Relaxed structures: CaB2H8

One point defect at a time was put into CaB2H8: H vacancy (site 1 of 2); Ca vacancy. The perfect cell has 44 atoms. Its lattice was held, and the atoms relaxed.

CaB2H8 (Fddd), relaxed in HSE06 (VASP):
{"group": "Fddd", "origin": 2, "cell": {"a": 7.427, "b": 8.731, "c": 13.071}, "sites": [["B", "16g", 0.125, 0.125, 0.4026], ["Ca", "8b", 0.125, 0.125, 0.625], ["H", "32h", 0.0109, 0.3737, 0.7058], ["H", "32h", 0.1123, 0.0123, 0.9016]]}

CaB2H8 (Fddd), relaxed in PBEsol (VASP):
{"group": "Fddd", "origin": 2, "cell": {"a": 7.329, "b": 8.585, "c": 12.699}, "sites": [["B", "16g", 0.125, 0.125, 0.399], ["Ca", "8b", 0.125, 0.125, 0.625], ["H", "32h", 0.014, 0.3728, 0.7042], ["H", "32h", 0.1099, 0.0097, 0.9072]]}

A neutral H vacancy (site 1 of 2) in CaB2H8 (Fddd), 44-atom cell, spin-polarized, relaxed in HSE06 (VASP):
43
Lattice="7.4273 0 0 0 4.3655 -6.5355 0 4.3655 6.5355" pbc="T T T"
Ca 3.709 4.376 -6.474
H 2.617 4.577 -4.286
H 4.547 3.74 -4.228
B 3.652 4.355 -3.7
H 7.354 5.165 -3.705
H 7.208 3.21 -3.458
Ca 5.533 6.52 -3.23
B 7.318 4.274 -2.878
H 3.797 4.833 -2.606
H 0.928 4.361 -2.231
H 6.337 4.351 -2.148
H 2.922 2.241 -1.11
H 6.552 6.509 -1.061
H 0.9 2.225 -1.024
H 4.532 6.537 -1.008
H 5.661 1.241 -0.377
B 1.94 2.297 -0.377
H 1.809 5.747 -0.429
B 5.561 6.56 -0.341
H 5.42 3.205 -0.231
H 1.643 7.703 -0.182
Ca 7.41 4.369 0.02
H 2.041 3.345 0.231
H 5.686 7.584 0.302
H 1.896 1.386 0.425
B 5.578 2.175 0.397
H 5.493 5.62 0.427
B 1.751 6.638 0.396
H 4.59 2.08 1.125
H 6.604 2.172 1.067
H 0.761 6.548 1.114
H 2.779 6.564 1.062
H 1.019 4.352 2.201
H 6.427 4.34 2.266
B 0.032 4.277 2.926
H 3.765 5.297 2.935
H 3.562 3.324 2.995
Ca 1.831 6.525 3.293
H 0.147 3.224 3.526
B 3.681 4.33 3.672
H 7.409 5.185 3.735
H 4.704 4.33 4.348
H 2.686 4.372 4.388

A neutral H vacancy (site 1 of 2) in CaB2H8 (Fddd), 44-atom cell, spin-polarized, relaxed in PBEsol (VASP):
43
Lattice="7.3294 0 0 0 4.2925 -6.3493 0 4.2925 6.3493" pbc="T T T"
Ca 3.657 4.313 -6.292
H 4.475 3.621 -4.076
H 2.534 4.482 -4.137
H 7.138 4.901 -3.77
B 3.594 4.288 -3.563
H 7.007 2.976 -3.271
Ca 5.475 6.398 -3.134
B 7.145 4.113 -2.83
H 3.735 4.76 -2.454
H 0.885 4.277 -2.229
H 6.182 4.276 -2.074
H 2.938 2.174 -1.084
H 0.899 2.182 -0.956
H 6.526 6.398 -1.023
H 4.488 6.428 -0.927
H 1.732 5.738 -0.554
H 5.509 1.355 -0.536
B 1.963 2.31 -0.336
B 5.542 6.508 -0.283
H 1.553 7.685 -0.153
H 5.248 3.302 -0.133
Ca 7.315 4.297 0.019
H 2.099 3.423 0.162
B 1.694 6.572 0.344
H 5.694 7.591 0.271
B 5.457 2.196 0.355
H 1.936 1.48 0.564
H 5.498 5.629 0.572
H 6.518 2.127 0.986
H 2.748 6.455 0.984
H 4.495 1.997 1.113
H 0.713 6.425 1.082
H 1.077 4.282 2.131
H 6.372 4.249 2.255
H 3.719 5.185 2.749
H 3.496 3.2 2.87
B 0.105 4.126 2.879
Ca 1.804 6.4 3.195
H 0.257 3.006 3.36
B 3.631 4.233 3.521
H 0.081 4.949 3.789
H 4.665 4.249 4.199
H 2.629 4.297 4.244

A neutral H vacancy (site 1 of 2) in CaB2H8 (Fddd), 44-atom cell, spin-polarized, relaxed in r2SCAN (VASP):
43
Lattice="7.3487 0 0 0 4.3674 -6.458 0 4.3674 6.458" pbc="T T T"
Ca 3.668 4.394 -6.399
H 2.551 4.531 -4.205
H 4.481 3.708 -4.139
H 7.165 4.993 -3.783
B 3.596 4.349 -3.626
H 7.036 3.074 -3.317
Ca 5.481 6.502 -3.19
B 7.168 4.196 -2.865
H 3.735 4.837 -2.536
H 0.876 4.344 -2.261
H 6.217 4.358 -2.113
H 2.932 2.208 -1.102
H 0.919 2.245 -0.974
H 6.511 6.503 -1.045
H 4.499 6.557 -0.949
H 5.554 1.363 -0.493
H 1.734 5.858 -0.523
B 1.973 2.353 -0.354
B 5.541 6.613 -0.305
H 5.287 3.303 -0.144
H 1.558 7.793 -0.127
Ca 7.338 4.379 0.019
H 2.11 3.452 0.146
H 5.692 7.678 0.261
B 5.495 2.219 0.367
B 1.699 6.689 0.365
H 1.941 1.518 0.526
H 5.494 5.724 0.523
H 6.542 2.18 1.002
H 2.744 6.583 0.999
H 4.542 2.029 1.12
H 0.734 6.532 1.103
H 1.052 4.361 2.17
H 6.39 4.308 2.286
H 3.725 5.256 2.84
H 3.503 3.285 2.949
B 0.091 4.209 2.915
Ca 1.811 6.516 3.251
H 0.238 3.108 3.414
B 3.64 4.307 3.599
H 0.061 5.046 3.797
H 4.667 4.306 4.268
H 2.655 4.378 4.323
